Relaxed structures: Li2SnTe3

The Li and Sn atoms of Li2SnTe3 were arranged in different patterns on the sites that they share. All patterns used one cell of 12 atoms with 6 of these sites, and the atoms and the lattice relaxed.

Li2SnTe3 (Cm), Imm2 order, relaxed in HSE06 (VASP):
{"group": "Cm", "cell": {"a": 7.851, "b": 13.528, "c": 4.449, "beta": 124.51}, "sites": [["Li", "4b", 0.4982, 0.1691, 0.9982], ["Sn", "2a", 0.0353, 0, 0.0354], ["Te", "2a", 0.2598, 0.5, 0.26], ["Te", "4b", 0.2576, 0.1693, 0.2576]]}

Li2SnTe3 (Cm), Imm2 order, relaxed in PBEsol (GPAW):
{"group": "Cm", "cell": {"a": 7.779, "b": 13.414, "c": 4.445, "beta": 124.82}, "sites": [["Li", "4b", 0.4986, 0.1687, 0.9985], ["Sn", "2a", 0.034, 0, 0.034], ["Te", "2a", 0.2547, 0.5, 0.2549], ["Te", "4b", 0.2604, 0.1705, 0.2604]]}

Li2SnTe3 (Cm), Imm2 order, relaxed in r2SCAN (VASP):
{"group": "Cm", "cell": {"a": 7.854, "b": 13.547, "c": 4.471, "beta": 124.66}, "sites": [["Li", "4b", 0.4982, 0.1687, 0.9981], ["Sn", "2a", 0.0352, 0, 0.0351], ["Te", "2a", 0.258, 0.5, 0.2581], ["Te", "4b", 0.2586, 0.1696, 0.2587]]}

Li2SnTe3 (Cc), relaxed in PBEsol (GPAW):
{"group": "Cc", "cell": {"a": 7.609, "b": 13.656, "c": 7.625, "beta": 106.18}, "sites": [["Li", "4a", 0.391, 0.4077, 0.4715], ["Li", "4a", 0.433, 0.2447, 0.0092], ["Sn", "4a", 0.4338, 0.0865, 0.5153], ["Te", "4a", 0.2813, 0.0813, 0.1317], ["Te", "4a", 0.3014, 0.2478, 0.6433], ["Te", "4a", 0.3041, 0.4186, 0.0989]]}

Li2SnTe3 (Cc), relaxed in r2SCAN (VASP):
{"group": "Cc", "cell": {"a": 7.76, "b": 13.72, "c": 7.724, "beta": 107.09}, "sites": [["Li", "4a", 0.4106, 0.2474, 0.0016], ["Li", "4a", 0.4416, 0.4118, 0.5176], ["Sn", "4a", 0.4027, 0.0868, 0.4842], ["Te", "4a", 0.0368, 0.0835, 0.39], ["Te", "4a", 0.0434, 0.253, 0.8684], ["Te", "4a", 0.0494, 0.4184, 0.3682]]}

Li2SnTe3 (Cm), Cm order, relaxed in PBEsol (GPAW):
{"group": "Cm", "cell": {"a": 7.777, "b": 13.548, "c": 7.449, "beta": 109.96}, "sites": [["Li", "2a", 0.1029, 0.5, 0.9103], ["Li", "2a", 0.1766, 0, 0.5014], ["Li", "4b", 0.2212, 0.3405, 0.5703], ["Sn", "4b", 0.1536, 0.1713, 0.9992], ["Te", "2a", 0.0156, 0.5, 0.5058], ["Te", "2a", 0.4989, 0.5, 0.1088], ["Te", "4b", 0.0479, 0.3413, 0.1721], ["Te", "4b", 0.0748, 0.17, 0.6153]]}

Li2SnTe3 (Cm), Cm order, relaxed in r2SCAN (VASP):
{"group": "Cm", "cell": {"a": 7.845, "b": 13.671, "c": 7.628, "beta": 108.87}, "sites": [["Li", "2a", 0.1398, 0, 0.4792], ["Li", "2a", 0.2055, 0.5, 0.0717], ["Li", "4b", 0.142, 0.3339, 0.4535], ["Sn", "4b", 0.1846, 0.1679, 0.012], ["Te", "2a", 0.2993, 0.5, 0.4439], ["Te", "2a", 0.3146, 0, 0.8712], ["Te", "4b", 0.2808, 0.165, 0.384], ["Te", "4b", 0.2974, 0.3339, 0.8476]]}
